Relaxed structures: PbZnTe2

Hydrostatic pressure was applied to PbZnTe2. The atoms and the lattice relaxed at each pressure.

PbZnTe2 (P-6m2), unstable to distortion according to a learned potential, relaxed in PBE+D3(BJ) (GPAW):
{"group": "P-6m2", "cell": {"a": 4.318, "c": 17.877}, "sites": [["Pb", "2i", "2/3", "1/3", 0.1059], ["Te", "2g", 0, 0, 0.1998], ["Te", "2i", "2/3", "1/3", 0.3762], ["Zn", "2g", 0, 0, 0.408]]}

PbZnTe2 (P-6m2), at 0.5 GPa, relaxed in PBE+D3(BJ) (GPAW):
{"group": "P-6m2", "cell": {"a": 4.293, "c": 17.573}, "sites": [["Pb", "2i", "2/3", "1/3", 0.1065], ["Te", "2g", 0, 0, 0.2026], ["Te", "2i", "2/3", "1/3", 0.3767], ["Zn", "2g", 0, 0, 0.4123]]}

PbZnTe2 (P-6m2), at 1 GPa, relaxed in PBE+D3(BJ) (GPAW):
{"group": "P-6m2", "cell": {"a": 4.271, "c": 17.363}, "sites": [["Pb", "2i", "2/3", "1/3", 0.1069], ["Te", "2g", 0, 0, 0.2046], ["Te", "2i", "2/3", "1/3", 0.3767], ["Zn", "2g", 0, 0, 0.415]]}

PbZnTe2 (P-6m2), at 1.5 GPa, relaxed in PBE+D3(BJ) (GPAW):
{"group": "P-6m2", "cell": {"a": 4.252, "c": 17.204}, "sites": [["Pb", "2i", "2/3", "1/3", 0.1072], ["Te", "2g", 0, 0, 0.2062], ["Te", "2i", "2/3", "1/3", 0.3766], ["Zn", "2g", 0, 0, 0.4167]]}
